Crystal record: Hf2CuAl (P3m1)

This crystal was modelled from Ti2CuAl (P3m1; itself made from Ti by substitution) by replacing Ti by Hf.

Structure relaxed by PBE in the program Quantum ESPRESSO. Relaxed separately: the machine-learned potential SevenNet-0.

Computing times, on virtual CPUs of a shared server
Method | k-points | One run
PBE (Quantum ESPRESSO) | 14×14×4 | 2.3 min on 2 CPUs
r2SCAN (VASP) | 14×14×4 | not given
SevenNet-0 | n/a | under 1 s on 1 CPU
One run is the wall time to compute the 4-atom cell from scratch, at fixed geometry with those k-points, plus any analysis of its bands, orbitals and charges, which differs between methods.

The plasma energy is the unscreened one, from the bands' slopes on the Fermi surface, which was sampled on a fine grid of its own, and not on the k-mesh. It is not the plasmon's energy, which is shifted by transitions between bands. Among metals that have been measured, Drude fits to optical data mostly come within 10% of such values for simple and noble metals. They are up to about 40% lower for transition metals and their compounds, and lower still for strongly correlated ones. The mean over directions is a root mean square. Spin-orbit coupling can matter with Hf: in tests on metals with 5d elements, it lowered the plasma energy by 5% typically and 17% at most. The product ρλ of resistivity and mean free path follows from the Fermi surface alone, which was sampled on a fine grid of its own, and not on the k-mesh. It assumes one mean free path λ for all electrons, and gives neither ρ nor λ by itself. The smaller it is, the less resistivity a thin film's or wire's surfaces add. As a guide to real films it is rough: among metals that have been measured, fits to resistivity against thickness match it for some, and are larger for most, at times tenfold. The mean over directions is a harmonic one, and can be far from the value in any one direction: here the values in the basal plane and along c differ by a factor of up to 2.0. Spin-orbit coupling can matter with Hf: in tests on W and Pt, it raised ρλ by 10 to 25%.

{"space_group": "P3m1 (No. 156)", "abc_angstrom": [3.102, 3.102, 8.986], "angles": [90, 90, 120], "sites": [["Al", "1b", 0.3333, 0.6667, 0.1516], ["Hf", "1b", 0.3333, 0.6667, 0.6067], ["Hf", "1c", 0.6667, 0.3333, 0.8844], ["Cu", "1c", 0.6667, 0.3333, 0.3574]]}

At 0 K, SevenNet-0 finds a vibration that is very soft or unstable.

Method | Formation energy (eV/atom) | Volume per atom (Å³) | Drude plasma energy (mean over directions), in eV | Resistivity times mean free path, ρλ (mean over directions), in 10⁻¹⁶ Ω m²
PBE | −0.032 | 18.72 | 3.42 | 16.0
SevenNet-0 | −0.107 | 18.49 | n/a | n/a

It has no band gap in PBE, and the states at the Fermi level are mainly Hf d and Hf p.